Relaxed structures: MnNiTe2

Films of MnNiTe2 with (11-20) faces were cut to different thicknesses. Each has the bulk's composition, and bare surfaces. Indices refer to the conventional cell of the ordered crystal (R-3m). On the cubic axes of the simpler crystal in which Mn and Ni aren't told apart, (11-20) is of the type {110}. The in-plane lattice was held at the bulk's, and all atoms relaxed.

The (11-20) surface of MnNiTe2 (R-3m), 3.8 Å film, spin-polarized, relaxed in PBEsol (VASP) (doubtful):
8
Lattice="6.6939 0.0055 0 -2.1617 6.2157 0 0 0 14.9015" pbc="T T F"
Te 1.001 1.615 6.163
Te 3.531 4.606 6.163
Mn 3.347 0.003 7.071
Ni -1.081 3.108 7.168
Ni 0 0 7.734
Mn 2.266 3.111 7.831
Te 4.612 1.498 8.738
Te -0.08 4.723 8.738

The (11-20) surface of MnNiTe2 (R-3m), 5.7 Å film, spin-polarized, relaxed in PBEsol (VASP):
12
Lattice="6.6939 0.0055 0 -2.1617 6.2157 0 0 0 16.803" pbc="T T F"
Mn 3.347 0.003 6.575
Te 0.995 1.576 6.586
Te 3.537 4.645 6.586
Ni -1.081 3.108 6.866
Ni 0 0 8.401
Te 4.531 1.51 8.401
Mn 2.266 3.111 8.401
Te 0.002 4.712 8.401
Ni -1.081 3.108 9.937
Mn 3.347 0.003 10.228
Te 0.995 1.576 10.217
Te 3.537 4.645 10.217

The (11-20) surface of MnNiTe2 (R-3m), 7.6 Å film, spin-polarized, relaxed in PBEsol (VASP):
16
Lattice="6.6939 0.0055 0 -2.1617 6.2157 0 0 0 18.7044" pbc="T T F"
Te 0.977 1.545 6.329
Te 3.555 4.676 6.329
Mn 3.347 0.003 6.84
Ni -1.081 3.108 6.869
Mn 2.266 3.111 8.049
Ni 0 0 8.13
Te 4.563 1.61 8.584
Te -0.031 4.611 8.584
Te 1.05 1.503 10.12
Te 3.482 4.718 10.12
Ni -1.081 3.108 10.574
Mn 3.347 0.003 10.655
Ni 0 0 11.836
Mn 2.266 3.111 11.865
Te 4.636 1.568 12.375
Te -0.104 4.653 12.375
